Relaxed structures from a DFT study of interstitial Cr in SrTiO3 (Pm-3m)

They can include metastable forms and reference structures, such as a clean host or a free molecule. Learned potentials proposed many of the starting structures, and made any amorphous part.

A periodic cell (CrO78Sr26Ti26, charge +4, atomic moments summing to 1.8 μB), relaxed in r2SCAN:
131
Lattice="11.72 3.9067 0 0 11.72 -3.9067 3.9067 0 11.72" pbc="T T T"
Ti 5.852 9.844 -1.958
Ti 9.741 9.814 -1.962
O 7.778 9.969 -2.017
O 2.168 11.714 -2
O 9.905 11.721 -1.968
O 5.559 11.791 -1.965
O 11.723 13.788 -2
O 3.891 9.606 -1.885
Ti 2 9.721 -1.932
Ti 9.834 13.68 -1.95
O 1.873 7.728 -1.795
O 11.731 9.641 -1.841
O 7.79 13.476 -1.828
Sr 4.649 4.085 -0.18
Sr 7.942 3.938 -0.065
Sr 11.296 7.874 -0.058
O 1.412 1.999 0.02
O 9.836 5.826 0.009
O 5.939 6.004 0.004
Sr 3.961 7.829 0.01
Sr 7.763 7.843 0.001
O 1.871 9.808 -0.004
O 5.897 9.776 0.008
O 9.65 9.779 0.002
Sr 11.666 11.748 0.022
O 9.826 13.662 0.003
O 2.083 5.449 0.114
Sr 3.913 11.658 0.074
Sr 7.819 11.688 0.05
Cr 2.257 3.563 0.334
O 3.454 2.574 1.326
O 2.039 7.771 1.84
Ti 6.017 1.967 1.931
O 1.43 3.866 1.926
O 5.994 3.904 1.943
O 7.803 5.971 1.934
O 3.887 9.821 1.907
O 11.68 9.957 1.888
O 9.572 3.867 1.952
O 3.909 5.726 2.011
Ti 9.688 5.844 1.973
Ti 1.907 5.943 2.03
Ti 5.858 5.921 1.983
O 5.745 7.824 2.017
O 9.852 7.795 1.978
O 7.782 9.673 2.03
Ti 1.938 9.794 1.956
Ti 5.852 9.785 1.984
Ti 9.745 9.79 1.987
O 5.905 11.732 1.98
O 9.609 11.719 1.959
O 11.694 13.57 2.026
Ti 9.72 13.654 1.954
Ti 1.745 1.773 2.122
O 11.636 5.571 2.224
O 2.18 1.947 3.889
O 5.616 1.972 3.86
Sr 3.909 3.945 3.894
Sr 7.81 3.923 3.92
O 5.925 5.861 3.937
O 9.602 5.851 3.929
Sr 3.911 7.831 3.938
Sr 7.805 7.828 3.924
O 13.623 9.727 3.89
O 9.793 9.774 3.909
Sr 3.88 11.682 3.899
Sr 7.804 11.691 3.904
Sr 11.686 11.729 3.925
O 9.633 13.622 3.898
O 13.738 13.617 3.887
Sr 11.64 3.812 4.027
Sr 11.633 7.836 3.958
O 5.785 9.781 3.95
O 7.763 2.027 5.732
O 11.712 5.901 5.698
Ti 5.821 1.964 5.801
O 5.77 3.898 5.841
Ti 5.87 5.827 5.848
O 3.907 5.906 5.833
Ti 9.759 5.863 5.825
O 13.716 7.799 5.847
O 7.792 9.828 5.829
O 13.633 11.696 5.85
Ti 9.787 13.643 5.805
Ti 13.668 13.648 5.841
O 11.724 13.669 5.756
O 9.803 3.897 5.9
O 13.59 3.892 5.866
Ti 13.658 5.872 5.903
O 5.902 7.787 5.917
O 9.694 7.824 5.854
O 3.895 9.705 5.935
Ti 5.852 9.713 5.891
O 11.719 9.716 5.907
Ti 9.755 9.769 5.873
Ti 13.677 9.765 5.882
O 5.782 11.727 5.95
O 9.816 11.718 5.851
O 3.888 1.876 6.011
O 7.792 5.794 5.986
O 5.969 2.022 7.836
Sr 3.865 3.918 7.771
Sr 7.869 3.908 7.799
Sr 11.709 3.895 7.814
O 9.866 5.927 7.788
O 13.513 5.868 7.787
Sr 3.906 7.796 7.808
Sr 7.845 7.82 7.801
Sr 11.729 7.865 7.79
O 9.696 9.812 7.814
O 13.716 9.76 7.813
Sr 7.831 11.726 7.763
Sr 11.742 11.731 7.758
O 9.893 13.689 7.813
O 13.582 13.668 7.813
Sr 15.564 15.568 7.791
O 5.811 5.72 7.909
O 5.891 9.683 7.861
O 3.868 2.046 9.552
O 9.857 3.911 9.633
Ti 5.846 1.868 9.668
O 13.715 3.898 9.738
Ti 13.686 5.861 9.722
Ti 9.866 5.98 9.664
O 9.875 7.869 9.717
O 11.74 5.828 9.807
Ti 5.876 5.851 9.765
O 7.845 5.897 9.755
O 13.539 7.833 9.759
O 7.804 1.898 9.904
O 5.996 3.796 10.154

A periodic cell (CrO78Sr26Ti26, charge +2, atomic moments summing to 3.4 μB), relaxed in r2SCAN:
131
Lattice="11.72 3.9067 0 0 11.72 -3.9067 3.9067 0 11.72" pbc="T T T"
O 1.975 7.82 -1.956
O 7.833 9.708 -1.954
Ti 9.776 9.753 -1.956
O 1.93 11.721 -1.969
O 9.743 11.713 -1.951
O 11.708 13.672 -2.023
O 0.008 5.882 -1.934
O 5.822 7.812 -1.941
Ti 1.956 9.713 -1.894
Ti 5.896 9.737 -1.928
O 3.92 9.803 -1.925
O 5.946 11.712 -1.928
Ti 9.745 13.641 -1.916
O 7.815 13.69 -1.837
O 1.903 1.936 -0.002
Sr 3.916 3.898 0.002
Sr 7.726 3.918 0.001
Sr 11.13 3.893 -0.009
O 1.976 5.856 -0.008
O 5.844 5.853 0.002
O 9.724 5.887 -0.001
Sr 3.92 7.797 0.014
Sr 7.819 7.8 0.009
Sr 11.701 7.799 0.002
O 1.903 9.774 -0.007
O 5.905 9.757 0.007
O 9.755 9.76 0.003
Sr 3.92 11.719 -0.017
Sr 7.818 11.707 0.005
Sr 11.706 11.701 0.015
O 9.839 13.657 0.009
O 3.924 1.914 1.88
O 1.978 3.901 1.942
Ti 1.948 5.888 1.944
O 1.94 7.815 1.937
O 11.725 9.744 1.931
O 3.907 9.755 1.896
Ti 5.857 9.769 1.935
Ti 9.763 9.77 1.944
O 1.97 11.721 1.949
O 7.811 13.658 1.895
Ti 1.955 2.02 2.008
Ti 5.887 1.985 1.985
O 5.854 3.908 1.96
O 9.721 3.912 1.984
O 3.905 5.871 1.963
Ti 5.852 5.878 1.961
O 7.797 5.873 1.958
Ti 9.737 5.89 1.987
O 11.712 5.869 1.98
O 5.859 7.819 1.966
O 9.749 7.818 1.958
Ti 1.953 9.779 1.967
O 7.811 9.778 1.994
O 5.847 11.718 1.954
O 9.783 11.717 1.963
Ti 9.768 13.674 1.951
O 11.726 13.688 2.01
O 2.008 1.948 3.898
O 5.79 1.963 3.916
Sr 3.919 3.929 3.915
Sr 7.824 3.919 3.912
Sr 11.701 3.91 3.893
O 1.951 5.86 3.894
O 5.867 5.859 3.916
O 9.735 5.873 3.912
Sr 3.898 7.79 3.892
Sr 7.818 7.804 3.902
Sr 11.716 7.822 3.908
O 5.813 9.774 3.913
O 9.803 9.753 3.899
Sr 3.895 11.719 3.916
Sr 7.831 11.716 3.916
Sr 11.712 11.707 3.898
O 9.701 13.69 3.896
O 13.749 13.664 3.896
O 11.725 13.658 5.744
Ti 5.862 1.937 5.84
O 9.754 3.909 5.849
O 3.914 5.849 5.847
O 11.727 5.848 5.817
O 13.681 7.807 5.846
Ti 5.856 9.701 5.799
Ti 9.797 9.735 5.818
Ti 13.685 9.745 5.847
O 7.83 9.759 5.835
O 9.821 11.714 5.827
Ti 13.645 13.639 5.82
Ti 9.785 13.704 5.815
O 3.91 1.962 5.917
O 5.876 3.903 5.875
Ti 5.866 5.829 5.866
O 7.812 5.881 5.88
Ti 9.771 5.856 5.864
Ti 13.68 5.855 5.868
O 5.842 7.819 5.869
O 9.79 7.808 5.854
O 3.897 9.807 5.931
O 11.743 9.752 5.852
O 5.891 11.72 5.878
O 13.688 11.718 5.851
O 5.917 1.943 7.819
Sr 3.895 3.923 7.794
Sr 7.827 3.925 7.794
Sr 11.719 3.919 7.803
O 5.842 5.865 7.818
O 9.783 5.864 7.809
O 13.633 5.869 7.803
Sr 3.898 7.821 7.807
Sr 7.833 7.828 7.806
Sr 11.715 7.824 7.798
O 9.817 9.741 7.813
O 5.918 9.784 7.815
O 13.694 9.772 7.808
Cr 5.863 11.72 7.814
Sr 8.408 11.733 7.814
Sr 11.81 11.706 7.803
O 9.899 13.682 7.813
O 13.548 13.664 7.814
O 3.9 1.917 9.736
Ti 5.853 2.009 9.702
O 13.594 3.914 9.739
O 7.81 5.837 9.746
Ti 13.637 5.887 9.732
O 7.834 1.954 9.835
O 5.846 3.901 9.768
O 9.797 3.912 9.763
Ti 5.86 5.862 9.766
Ti 9.756 5.87 9.764
O 11.706 5.918 9.766
O 13.718 7.813 9.752

A periodic cell (CrO78Sr26Ti26, charge +6), relaxed in r2SCAN:
131
Lattice="11.72 3.9067 0 0 11.72 -3.9067 3.9067 0 11.72" pbc="T T T"
O 1.888 11.906 -2.635
Ti 1.938 9.663 -1.987
Ti 9.739 9.726 -1.978
O 3.861 9.868 -2.013
O 7.78 13.693 -2.019
O 7.812 9.698 -1.924
Ti 5.865 9.768 -1.937
O 5.895 11.729 -1.909
O 9.721 11.685 -1.944
Ti 9.694 13.574 -1.889
O 11.683 13.664 -1.917
O 1.985 7.837 -1.756
O 1.966 10.043 -0.072
Cr 1.292 1.274 -0.006
O 5.709 1.95 -0.005
O 2.443 2.412 -0.009
Sr 7.739 3.873 -0.01
Sr 4.109 4.131 -0.002
O 1.941 5.666 -0.019
O 9.563 5.779 -0.01
O 5.978 5.94 0.01
Sr 3.951 7.848 0.009
Sr 7.78 7.842 0.016
Sr 11.632 8.031 0.004
O 5.821 9.701 0.003
O 9.773 9.781 0
Sr 3.973 11.654 0.048
Sr 7.802 11.661 0.009
Sr 11.647 11.717 0.004
O 9.632 13.621 0.007
O 11.926 5.795 1.273
O 1.964 7.827 1.745
O 5.89 11.722 1.825
O 11.703 13.637 1.845
Ti 5.906 1.967 1.934
O 5.854 3.92 1.901
Ti 9.662 5.839 1.932
O 3.92 5.876 1.898
Ti 1.937 5.951 1.922
O 9.882 7.773 1.909
O 7.811 9.709 1.943
Ti 1.902 9.804 1.876
Ti 9.747 9.755 1.946
O 9.775 3.895 1.979
Ti 5.834 5.894 1.981
O 3.891 9.77 1.973
Ti 5.843 9.776 1.988
O 11.73 9.812 1.964
O 9.721 11.712 1.983
Ti 9.714 13.661 1.982
O 7.845 5.893 2.098
O 5.856 7.831 2.084
O 3.899 1.899 2.226
O 1.916 3.902 2.195
Ti 2.103 2.115 2.266
Sr 7.867 11.662 3.832
O 1.664 1.714 3.928
O 5.992 2.056 3.912
Sr 11.6 3.804 3.945
Sr 7.819 3.909 3.909
O 5.815 5.777 3.921
O 10.024 5.883 3.858
O 2.002 5.98 3.873
Sr 3.891 7.807 3.888
Sr 7.83 7.822 3.914
O 9.726 9.738 3.9
Sr 3.792 11.595 3.867
Sr 11.678 11.703 3.86
O 13.582 13.557 3.866
O 9.866 13.721 3.892
Sr 3.985 4.011 3.966
Sr 11.675 7.896 3.96
O 5.86 10.009 3.955
O 3.881 1.951 5.641
O 5.889 7.842 5.7
O 13.692 7.805 5.748
Ti 5.837 1.926 5.76
O 9.783 3.915 5.812
O 7.837 5.852 5.753
Ti 9.818 5.878 5.823
Ti 13.661 9.747 5.804
O 3.871 9.766 5.816
Ti 9.765 9.777 5.845
O 11.713 9.753 5.804
O 9.781 11.741 5.826
Ti 13.602 13.571 5.759
Ti 9.803 13.682 5.825
Ti 5.888 5.821 5.863
O 3.914 5.89 5.898
O 9.723 7.83 5.856
Ti 5.844 9.647 5.875
O 7.766 9.875 5.909
O 13.637 11.698 5.87
O 11.686 13.694 5.888
O 7.779 1.983 6.021
O 5.839 3.913 6.011
O 13.642 3.904 5.998
Ti 13.688 5.85 5.968
O 11.741 5.909 6.058
O 5.794 11.914 6.523
Sr 3.85 3.999 7.732
Sr 7.914 4.016 7.715
O 5.547 1.705 7.791
Sr 11.683 3.893 7.794
O 9.685 5.856 7.803
O 5.934 6.059 7.81
Sr 3.828 7.729 7.784
Sr 7.859 7.824 7.778
Sr 11.68 7.861 7.792
O 5.753 9.55 7.816
O 13.631 9.718 7.803
O 9.806 9.792 7.806
Sr 8.04 11.639 7.81
Sr 11.734 11.682 7.793
O 13.551 13.546 7.806
Sr 15.127 15.14 7.801
O 13.944 5.918 7.857
Ti 5.996 2.123 9.443
O 7.788 1.919 9.481
O 5.806 3.921 9.475
O 11.737 5.912 9.611
O 13.672 3.903 9.704
O 3.924 5.917 9.727
Ti 9.728 5.903 9.721
O 9.709 7.828 9.719
O 9.762 3.928 9.795
Ti 13.549 5.842 9.802
Ti 5.848 5.905 9.752
O 7.812 5.861 9.82
O 13.798 7.779 9.813
O 4.112 1.894 10.442

A periodic cell (CrO78Sr26Ti26, charge +3, atomic moments summing to 2.6 μB), relaxed in r2SCAN:
131
Lattice="11.72 3.9067 0 0 11.72 -3.9067 3.9067 0 11.72" pbc="T T T"
O 1.881 11.719 -2.057
O 2.019 7.826 -1.992
O 3.908 9.848 -2
Ti 9.778 9.754 -1.952
O 5.776 7.814 -1.941
Ti 1.971 9.682 -1.86
Ti 5.902 9.733 -1.933
O 7.826 9.669 -1.902
O 5.968 11.714 -1.931
O 9.704 11.707 -1.947
Ti 9.751 13.639 -1.912
O 11.714 13.626 -1.94
O 7.812 13.716 -1.91
O 1.998 1.849 -0.002
O 5.922 1.982 0
Sr 3.932 3.905 0.008
Sr 7.723 3.91 0.012
Sr 11.121 3.908 -0.013
O 1.93 5.881 -0.013
O 5.888 5.858 0.007
O 9.673 5.878 -0.001
Sr 3.933 7.788 0.029
Sr 7.818 7.798 0.017
Sr 11.685 7.81 0.011
O 1.984 9.802 -0.015
O 5.836 9.757 0.006
O 9.8 9.757 0.003
Sr 3.934 11.721 -0.004
Sr 7.822 11.707 0.005
Sr 11.688 11.699 0.026
O 9.756 13.654 0.012
O 1.989 3.894 1.902
Ti 1.947 5.906 1.944
O 3.904 5.882 1.926
O 11.716 5.888 1.91
O 1.932 7.82 1.93
Ti 5.857 9.767 1.922
O 7.807 9.784 1.938
Ti 9.76 9.77 1.947
O 11.727 13.693 1.928
O 3.916 1.891 1.959
Ti 1.958 2.048 2.04
Ti 5.895 1.985 1.985
O 5.831 3.911 1.974
O 9.745 3.907 1.988
Ti 5.855 5.875 1.969
O 7.799 5.856 2.009
Ti 9.743 5.89 1.993
O 5.867 7.821 1.976
O 9.735 7.815 1.959
O 3.907 9.748 1.971
O 11.724 9.733 1.975
Ti 1.949 9.788 1.986
O 1.975 11.721 1.957
O 5.839 11.717 1.95
O 9.787 11.716 1.967
O 7.808 13.653 1.977
Ti 9.767 13.675 1.955
O 1.936 1.919 3.889
O 5.866 1.961 3.919
Sr 3.926 3.932 3.922
Sr 7.832 3.917 3.909
Sr 11.69 3.908 3.904
O 1.99 5.849 3.886
O 5.824 5.868 3.927
O 9.791 5.872 3.912
Sr 3.889 7.785 3.89
Sr 7.829 7.794 3.897
Sr 11.706 7.83 3.916
O 5.88 9.797 3.922
O 9.744 9.752 3.901
Sr 3.88 11.717 3.91
Sr 7.844 11.719 3.91
Sr 11.704 11.711 3.906
O 9.781 13.692 3.895
O 13.669 13.664 3.894
Ti 5.863 1.928 5.829
O 3.908 1.969 5.843
O 9.748 3.91 5.848
O 7.811 5.892 5.839
O 13.669 7.804 5.836
Ti 5.86 9.667 5.771
Ti 9.794 9.736 5.821
O 11.738 9.769 5.804
Ti 13.683 9.75 5.845
O 9.791 11.718 5.824
O 13.707 11.715 5.84
O 11.725 13.63 5.818
Ti 13.643 13.642 5.829
Ti 9.783 13.708 5.819
O 5.882 3.897 5.884
O 3.912 5.837 5.887
Ti 5.867 5.809 5.87
O 11.728 5.842 5.875
Ti 9.774 5.857 5.87
Ti 13.678 5.857 5.889
O 5.825 7.823 5.91
O 9.801 7.81 5.855
O 7.82 9.737 5.903
O 3.902 9.829 5.854
O 5.936 11.719 5.96
O 5.833 1.917 7.828
Sr 3.881 3.931 7.786
Sr 7.843 3.926 7.789
Sr 11.715 3.92 7.81
O 5.884 5.838 7.826
O 9.734 5.867 7.811
O 13.7 5.868 7.807
Sr 3.882 7.814 7.806
Sr 7.849 7.818 7.803
Sr 11.717 7.828 7.796
O 9.863 9.749 7.813
O 13.648 9.767 7.806
O 5.82 9.868 7.815
Cr 5.864 11.718 7.81
Sr 8.418 11.721 7.827
Sr 11.813 11.717 7.801
O 13.616 13.645 7.815
Ti 5.84 2.037 9.674
O 13.57 3.912 9.744
O 3.916 5.923 9.742
Ti 13.631 5.894 9.745
O 11.709 5.956 9.715
O 3.908 1.872 9.813
O 7.823 2 9.754
O 5.798 3.893 9.805
O 9.832 3.918 9.761
O 7.806 5.796 9.792
Ti 5.86 5.861 9.768
Ti 9.754 5.871 9.767
O 13.759 7.812 9.754

A periodic cell (CrO78Sr26Ti26, charge +5, atomic moments summing to 0.9 μB), relaxed in r2SCAN:
131
Lattice="11.72 3.9067 0 0 11.72 -3.9067 3.9067 0 11.72" pbc="T T T"
O 1.888 11.889 -2.565
Ti 1.936 9.687 -1.995
Ti 9.742 9.73 -1.97
O 3.867 9.847 -2.012
O 7.773 13.684 -2.02
O 7.811 9.71 -1.912
Ti 5.861 9.771 -1.931
O 5.885 11.728 -1.898
O 9.722 11.686 -1.947
Ti 9.688 13.579 -1.89
O 11.68 13.661 -1.916
O 1.975 7.838 -1.746
O 1.974 10.04 -0.063
Cr 1.304 1.282 0.002
O 5.7 1.942 -0.002
O 2.453 2.411 -0.002
Sr 7.737 3.871 -0.006
Sr 4.103 4.133 0.001
O 1.933 5.664 -0.01
O 9.531 5.767 -0.003
O 5.987 5.946 0.015
Sr 3.943 7.85 0.008
Sr 7.785 7.842 0.021
Sr 11.64 7.997 0.009
O 5.815 9.695 0.006
O 9.783 9.789 0.006
Sr 3.966 11.66 0.049
Sr 7.801 11.667 0.011
Sr 11.657 11.718 0.003
O 9.632 13.617 0.009
O 11.913 5.795 1.338
O 1.962 7.825 1.753
O 5.89 11.724 1.816
O 11.706 13.644 1.845
Ti 5.886 1.968 1.94
O 5.856 3.922 1.898
Ti 9.683 5.841 1.927
Ti 1.939 5.937 1.93
O 3.921 5.879 1.897
O 9.866 7.778 1.907
O 7.811 9.718 1.942
Ti 1.905 9.801 1.882
Ti 9.751 9.758 1.949
O 9.766 3.891 1.988
Ti 5.846 5.899 1.984
O 3.893 9.77 1.984
Ti 5.843 9.785 1.996
O 11.729 9.809 1.978
O 9.726 11.715 1.993
Ti 9.719 13.666 1.983
O 7.849 5.893 2.116
O 5.86 7.833 2.091
O 3.895 1.905 2.242
O 1.918 3.902 2.21
Ti 2.075 2.093 2.277
Sr 7.865 11.667 3.84
O 5.997 2.064 3.913
Sr 11.614 3.812 3.924
Sr 7.819 3.915 3.908
O 5.805 5.773 3.923
O 10.031 5.889 3.866
O 2.007 5.987 3.884
Sr 3.892 7.812 3.896
Sr 7.83 7.828 3.917
O 9.724 9.733 3.905
Sr 3.805 11.608 3.898
Sr 11.678 11.704 3.867
O 13.579 13.55 3.875
O 9.872 13.726 3.894
O 1.668 1.725 3.959
Sr 3.975 4.005 3.962
Sr 11.679 7.895 3.962
O 5.865 10.014 3.957
O 3.885 1.956 5.642
O 7.838 5.857 5.749
O 5.888 7.848 5.689
Ti 5.838 1.937 5.763
O 9.784 3.916 5.807
Ti 9.819 5.876 5.826
O 13.691 7.809 5.76
O 3.869 9.761 5.824
O 11.714 9.755 5.806
Ti 13.661 9.75 5.815
O 9.776 11.739 5.822
Ti 13.594 13.575 5.771
Ti 9.781 13.681 5.83
Ti 5.886 5.84 5.863
O 3.914 5.893 5.909
O 9.732 7.827 5.867
Ti 5.843 9.671 5.892
Ti 9.761 9.777 5.853
O 7.773 9.858 5.916
O 13.634 11.699 5.889
O 11.679 13.688 5.898
O 7.784 1.983 6.021
O 5.842 3.918 6.011
O 13.652 3.904 6.017
Ti 13.69 5.85 5.98
O 11.743 5.907 6.079
O 5.795 11.897 6.472
Sr 3.859 4.001 7.745
Sr 7.9 4.011 7.727
O 5.558 1.717 7.771
Sr 11.685 3.892 7.804
O 9.674 5.846 7.808
O 5.939 6.064 7.811
Sr 3.833 7.737 7.793
Sr 7.856 7.824 7.786
Sr 11.686 7.861 7.803
O 5.756 9.513 7.82
O 13.627 9.713 7.812
O 9.81 9.801 7.81
Sr 8.002 11.64 7.815
Sr 11.726 11.688 7.8
O 13.555 13.559 7.812
Sr 15.138 15.161 7.805
O 13.955 5.924 7.868
Ti 5.971 2.098 9.446
O 7.787 1.92 9.477
O 5.816 3.919 9.478
O 11.742 5.904 9.602
O 13.665 3.896 9.707
O 3.922 5.911 9.726
Ti 9.742 5.903 9.722
O 9.723 7.826 9.715
O 9.761 3.926 9.807
Ti 13.571 5.843 9.818
Ti 5.853 5.905 9.758
O 7.815 5.87 9.833
O 13.775 7.784 9.83
O 4.1 1.896 10.392

A periodic cell (CrO78Sr26Ti26, charge +4, atomic moments summing to 1.8 μB), relaxed in r2SCAN:
131
Lattice="11.72 3.9067 0 0 11.72 -3.9067 3.9067 0 11.72" pbc="T T T"
O 1.964 11.7 -2.083
O 3.91 9.747 -1.99
Ti 1.96 9.752 -1.988
Ti 9.793 9.772 -1.985
O 9.807 11.728 -1.993
O 7.794 13.612 -1.982
Ti 5.887 9.742 -1.883
Ti 9.766 13.687 -1.947
O 11.71 13.739 -1.935
O 1.902 7.807 -1.825
O 7.817 9.805 -1.835
O 5.823 11.708 -1.766
Sr 3.836 3.811 -0.052
O 2.004 2.038 -0.007
Sr 7.828 3.847 -0.048
O 1.785 5.752 -0.012
O 6.11 6.053 -0.025
Sr 11.701 7.797 0
Sr 3.845 7.862 -0.037
Sr 7.886 7.889 -0.003
O 1.994 9.834 -0.006
O 9.895 9.827 -0.013
Sr 3.868 11.684 0.003
Sr 7.848 11.728 0.003
Sr 11.725 11.774 -0.015
O 9.73 13.655 -0.005
O 9.498 5.841 0.051
O 5.818 9.517 0.058
O 3.878 5.831 1.644
Ti 5.706 5.747 1.692
O 5.927 3.915 1.755
O 11.67 5.8 1.805
O 5.862 11.685 1.76
Ti 1.951 1.925 1.93
O 1.965 7.802 1.896
O 9.803 7.843 1.93
Ti 1.945 9.766 1.939
O 7.849 9.756 1.91
Ti 9.838 9.865 1.872
O 9.767 11.757 1.939
O 11.715 13.684 1.911
Ti 5.858 1.899 1.971
O 3.88 1.962 2.02
O 1.907 3.89 2.019
O 9.637 3.948 2.006
Ti 1.918 5.847 1.961
Ti 9.823 5.883 1.984
O 3.924 9.747 2.019
Ti 5.865 9.784 2.007
O 11.749 9.802 2.015
Ti 9.776 13.713 1.962
O 5.823 7.674 2.44
O 7.671 6.01 2.551
O 1.819 1.875 3.902
O 5.874 2.124 3.924
Sr 3.749 3.72 3.917
Sr 7.849 3.751 3.899
Sr 11.73 3.888 3.898
O 5.4 5.446 3.918
O 2.09 5.874 3.908
O 9.991 5.962 3.922
Cr 6.592 6.628 3.912
Sr 11.793 7.848 3.922
Sr 3.739 7.867 3.918
Sr 8.332 8.313 3.919
O 9.887 9.906 3.913
O 5.964 10.02 3.898
Sr 3.857 11.698 3.928
Sr 7.874 11.797 3.919
Sr 11.711 11.752 3.918
O 13.618 13.637 3.913
O 9.808 13.725 3.913
O 5.996 7.705 5.275
O 7.639 5.835 5.364
O 3.885 1.899 5.792
O 9.717 3.932 5.801
Ti 9.812 5.883 5.812
O 13.699 7.799 5.827
O 3.941 9.667 5.805
O 11.756 9.739 5.829
Ti 5.877 9.841 5.829
Ti 5.844 1.876 5.869
O 7.788 1.945 5.913
O 13.655 3.896 5.917
Ti 13.666 5.824 5.899
O 9.752 7.838 5.926
O 7.855 9.81 5.9
Ti 13.671 9.764 5.887
O 13.632 11.71 5.904
O 9.827 11.752 5.853
Ti 9.77 13.699 5.895
O 11.72 13.713 5.917
Ti 13.671 13.667 5.869
O 11.68 5.856 6.029
Ti 9.852 9.873 5.959
O 5.811 11.681 6.036
Ti 5.766 5.678 6.125
O 3.922 5.936 6.107
O 5.817 3.857 6.174
O 5.768 1.729 7.829
Sr 11.729 3.876 7.813
O 9.493 5.796 7.774
O 13.754 5.88 7.829
O 6.111 6.071 7.839
Sr 11.734 7.824 7.822
Sr 7.884 7.9 7.812
O 5.843 9.527 7.765
O 13.558 9.713 7.828
Sr 7.818 11.726 7.828
O 9.697 13.568 7.839
O 13.713 13.716 7.819
Sr 15.606 15.614 7.806
Sr 3.814 3.809 7.894
Sr 7.839 3.825 7.864
Sr 3.859 7.851 7.875
O 9.861 9.886 7.851
Sr 11.755 11.746 7.853
O 5.877 3.889 9.62
O 3.918 5.818 9.605
O 11.683 5.804 9.566
O 9.783 7.812 9.626
O 7.797 1.91 9.715
Ti 9.731 5.877 9.67
Ti 5.823 1.955 9.761
O 13.713 3.897 9.764
Ti 13.611 5.845 9.797
Ti 5.859 5.866 9.848
O 13.631 7.806 9.825
O 3.869 1.97 9.889
O 9.722 3.915 9.863
O 7.815 5.867 9.978

A periodic cell (CrO36Sr12Ti12, charge +6), relaxed in r2SCAN:
61
Lattice="3.9067 7.8133 3.9067 3.9067 3.9067 -7.8133 -3.9067 7.8133 -3.9067" pbc="T T T"
Ti 1.913 9.785 -9.747
O 1.909 11.767 -9.743
Ti 1.912 13.829 -9.684
Sr -0.058 7.91 -7.852
O 2.023 9.665 -7.868
O 1.902 6.172 -7.832
Sr 0.057 11.695 -7.829
O 1.893 13.802 -7.803
Ti 2.145 5.677 -6.128
O -1.848 7.84 -5.969
O 2.032 11.762 -5.985
O 3.998 17.521 -6.018
Ti -1.991 9.793 -5.886
O 0.014 9.859 -5.896
Ti 1.921 9.985 -5.856
Ti 5.809 13.67 -5.909
Ti 1.982 13.783 -5.885
O 3.899 13.784 -5.911
O 3.848 6.13 -5.783
O 3.822 9.604 -5.832
Ti 5.739 9.794 -5.781
O 1.906 15.656 -5.761
O 5.735 11.74 -5.722
O 1.295 7.349 -5.141
Cr 0.426 6.104 -4.317
O -1.432 6.09 -4.091
O 2.008 2.097 -3.971
O 1.828 5.237 -4.014
Sr 3.854 11.677 -3.953
O 5.83 9.636 -3.931
O -2.102 9.858 -3.911
O 1.892 9.906 -3.932
Sr -0.053 11.813 -3.884
O 2.022 13.6 -3.926
Sr 3.868 7.902 -3.84
Sr -0.252 8.513 -3.712
O 0.155 6.096 -2.499
O 6.11 11.694 -2.287
O -1.823 3.969 -2.138
O 1.994 7.85 -2.092
Ti 1.822 13.662 -2.079
O 3.896 5.837 -1.983
Ti 1.933 9.796 -1.962
Ti 5.838 9.759 -1.984
O 3.927 9.865 -1.992
O 1.852 3.962 -1.86
O 3.972 13.152 -1.889
O 0.006 13.776 -1.949
Ti 2.048 5.88 -1.815
O -0.035 9.864 -1.843
O 1.853 11.751 -1.845
Sr 0.052 3.936 -0.06
Sr 0.123 15.601 -0.138
O 1.849 6.006 -0.02
Sr 3.882 7.827 0.003
Sr -0.012 7.913 -0.032
O 1.952 9.638 -0.012
Sr -0.021 11.726 -0.027
Sr 3.799 11.292 0.056
O 2.012 3.976 1.855
O 3.89 9.658 1.919
